TaRu2Co (Pmm2)

This crystal was built from NbRu2Co (Pmm2; itself made from NbRu3 by substitution) by replacing Nb by Ta.

How was it computed?
The geometry is from r2SCAN (500 eV cutoff) under symmetry constraints. Values from the hybrid HSE06 and PBEsol follow a separate relaxation.

Computing times, on virtual CPUs of a shared AMD EPYC server
Method | k-points | One run
r2SCAN | 10×10×5 | 2 min on 1 CPU
PBEsol | 10×10×5 | 71 s on 1 CPU
r2SCAN+rVV10 | 10×10×5 | 83 s on 1 CPU
HSE06 | 8×8×4 | 90 s on 4 CPUs
One run is the wall time to compute the 8-atom cell from scratch, at fixed geometry with those k-points, plus any analysis of its bands, orbitals and charges, which differs between methods.

The properties listed below are for a state with no moment on Co. HSE06 tends to make a metal's bands too wide and its moments too large, so a GGA is often nearer to measurement. The density of states is a broadened average over interpolated bands, and can be 20% or more from the value at the Fermi level itself.

Where are the atoms?
data_TaRu2Co
_symmetry_space_group_name_H-M 'Pmm2'
_symmetry_Int_Tables_number 25
_cell_length_a 3.789
_cell_length_b 3.815
_cell_length_c 7.54
_cell_angle_alpha 90
_cell_angle_beta 90
_cell_angle_gamma 90
loop_
_atom_site_label
_atom_site_fract_x
_atom_site_fract_y
_atom_site_fract_z
Co1 0.5 0.5 0.0061
Co2 0.5 0 0.2431
Ta1 0 0 0.0062
Ta2 0 0 0.4954
Ru1 0.5 0 0.7572
Ru2 0 0.5 0.7573
Ru3 0.5 0.5 0.4904
Ru4 0 0.5 0.2444

What is known of its stability?
At 0 K, PBEsol finds no imaginary vibration at the zone centre.

What does the calculation predict?
Formation energy (eV/atom): r2SCAN gives −0.147, HSE06 gives −0.075, PBEsol gives −0.199
Volume per atom (Å³): r2SCAN gives 13.62, HSE06 gives 13.45, PBEsol gives 13.46
Density of states at E_F (states/eV per atom): r2SCAN gives 1.02, HSE06 gives 0.70, PBEsol gives 1.09
Highest phonon at Γ (cm⁻¹): PBEsol gives 225

It has no band gap in r2SCAN, and the states at the Fermi level are mainly Ru d and Co d. It has none in HSE06 either.